Relaxed structures: CaMgGe

In CaMgGe, a fraction x of the Ge atoms was replaced by Si. Every composition used one cell of 12 atoms with 4 of these sites, and the atoms and the lattice relaxed.

CaMgGe (P4/nmm), relaxed in HSE06 (VASP):
{"group": "P4/nmm", "origin": 2, "cell": {"a": 4.409, "c": 7.351}, "sites": [["Ca", "2c", 0.25, 0.25, 0.6545], ["Ge", "2c", 0.25, 0.25, 0.2327], ["Mg", "2a", 0.25, 0.75, 0]]}

CaMgGe (P4/nmm), relaxed in PBEsol (VASP):
{"group": "P4/nmm", "origin": 2, "cell": {"a": 4.364, "c": 7.306}, "sites": [["Ca", "2c", 0.25, 0.25, 0.654], ["Ge", "2c", 0.25, 0.25, 0.2359], ["Mg", "2a", 0.25, 0.75, 0]]}

Ca4Mg4SiGe3 (I4mm), relaxed in PBEsol (VASP):
{"group": "I4mm", "cell": {"a": 6.163, "c": 14.592}, "sites": [["Ca", "2a", 0, 0, 0.4228], ["Ca", "2a", 0, 0, 0.9234], ["Ca", "4b", 0, 0.5, 0.0771], ["Ge", "2a", 0, 0, 0.6316], ["Ge", "4b", 0, 0.5, 0.3679], ["Mg", "8c", 0.2496, 0.2496, 0.2497], ["Si", "2a", 0, 0, 0.1336]]}

Ca4Mg4SiGe3 (I4mm), relaxed in r2SCAN (VASP):
{"group": "I4mm", "cell": {"a": 6.214, "c": 14.606}, "sites": [["Ca", "2a", 0, 0, 0.4226], ["Ca", "2a", 0, 0, 0.923], ["Ca", "4b", 0, 0.5, 0.0772], ["Ge", "2a", 0, 0, 0.6333], ["Ge", "4b", 0, 0.5, 0.3663], ["Mg", "8c", 0.2496, 0.2496, 0.2497], ["Si", "2a", 0, 0, 0.1352]]}

Ca2Mg2SiGe (Imma), relaxed in PBEsol (VASP):
{"group": "Imma", "cell": {"a": 6.155, "b": 6.155, "c": 14.574}, "sites": [["Ca", "4e", 0, 0.25, 0.4227], ["Ca", "4e", 0, 0.25, 0.9233], ["Ge", "4e", 0, 0.25, 0.6317], ["Mg", "8g", 0.25, 0.0008, 0.25], ["Si", "4e", 0, 0.25, 0.1336]]}

Ca2Mg2SiGe (Imma), relaxed in r2SCAN (VASP):
{"group": "Imma", "cell": {"a": 6.207, "b": 6.207, "c": 14.592}, "sites": [["Ca", "4e", 0, 0.25, 0.4226], ["Ca", "4e", 0, 0.25, 0.9229], ["Ge", "4e", 0, 0.25, 0.6334], ["Mg", "8g", 0.25, 0.0008, 0.25], ["Si", "4e", 0, 0.25, 0.1352]]}

Ca4Mg4Si3Ge (I4mm), relaxed in PBEsol (VASP):
{"group": "I4mm", "cell": {"a": 6.147, "c": 14.557}, "sites": [["Ca", "2a", 0, 0, 0.0774], ["Ca", "2a", 0, 0, 0.5768], ["Ca", "4b", 0, 0.5, 0.423], ["Ge", "2a", 0, 0, 0.8682], ["Mg", "8c", 0.2496, 0.2496, 0.2497], ["Si", "2a", 0, 0, 0.3663], ["Si", "4b", 0, 0.5, 0.1332]]}

Ca4Mg4Si3Ge (I4mm), relaxed in r2SCAN (VASP):
{"group": "I4mm", "cell": {"a": 6.201, "c": 14.579}, "sites": [["Ca", "2a", 0, 0, 0.0775], ["Ca", "2a", 0, 0, 0.5771], ["Ca", "4b", 0, 0.5, 0.4227], ["Ge", "2a", 0, 0, 0.8666], ["Mg", "8c", 0.2496, 0.2496, 0.2497], ["Si", "2a", 0, 0, 0.3647], ["Si", "4b", 0, 0.5, 0.1349]]}

CaMgSi (P4/nmm), relaxed in HSE06 (VASP):
{"group": "P4/nmm", "origin": 2, "cell": {"a": 4.378, "c": 7.301}, "sites": [["Ca", "2c", 0.25, 0.25, 0.6545], ["Mg", "2a", 0.25, 0.75, 0], ["Si", "2c", 0.25, 0.25, 0.2303]]}
